Relaxed structures: Nb2WMo

Hydrostatic pressure was applied to Nb2WMo. The atoms and the lattice relaxed at each pressure.

Nb2WMo (Pmm2), at 4 GPa, relaxed in PBE (VASP):
{"group": "Pmm2", "cell": {"a": 3.209, "b": 4.541, "c": 9.114}, "sites": [["Mo", "1b", 0, 0.5, 0.2446], ["Mo", "1d", 0.5, 0.5, 0.0051], ["Nb", "1b", 0, 0.5, 0.7556], ["Nb", "1c", 0.5, 0, 0.2487], ["Nb", "1c", 0.5, 0, 0.7515], ["Nb", "1d", 0.5, 0.5, 0.4947], ["W", "1a", 0, 0, 0.0009], ["W", "1a", 0, 0, 0.4988]]}

Nb2WMo (Pmm2), at 8 GPa, relaxed in PBE (VASP):
{"group": "Pmm2", "cell": {"a": 3.192, "b": 4.517, "c": 9.064}, "sites": [["Mo", "1b", 0, 0.5, 0.2449], ["Mo", "1d", 0.5, 0.5, 0.0049], ["Nb", "1b", 0, 0.5, 0.7553], ["Nb", "1c", 0.5, 0, 0.2487], ["Nb", "1c", 0.5, 0, 0.7515], ["Nb", "1d", 0.5, 0.5, 0.495], ["W", "1a", 0, 0, 0.0009], ["W", "1a", 0, 0, 0.4988]]}

Nb2WMo (Pmm2), at 12 GPa, relaxed in PBE (VASP):
{"group": "Pmm2", "cell": {"a": 3.176, "b": 4.495, "c": 9.017}, "sites": [["Mo", "1b", 0, 0.5, 0.2451], ["Mo", "1d", 0.5, 0.5, 0.0047], ["Nb", "1b", 0, 0.5, 0.7551], ["Nb", "1c", 0.5, 0, 0.2488], ["Nb", "1c", 0.5, 0, 0.7514], ["Nb", "1d", 0.5, 0.5, 0.4952], ["W", "1a", 0, 0, 0.0009], ["W", "1a", 0, 0, 0.4989]]}

Nb2WMo (Pmm2), at 16 GPa, relaxed in PBE (VASP):
{"group": "Pmm2", "cell": {"a": 3.161, "b": 4.474, "c": 8.973}, "sites": [["Mo", "1b", 0, 0.5, 0.2453], ["Mo", "1d", 0.5, 0.5, 0.0045], ["Nb", "1b", 0, 0.5, 0.7548], ["Nb", "1c", 0.5, 0, 0.2488], ["Nb", "1c", 0.5, 0, 0.7514], ["Nb", "1d", 0.5, 0.5, 0.4954], ["W", "1a", 0, 0, 0.0009], ["W", "1a", 0, 0, 0.4989]]}
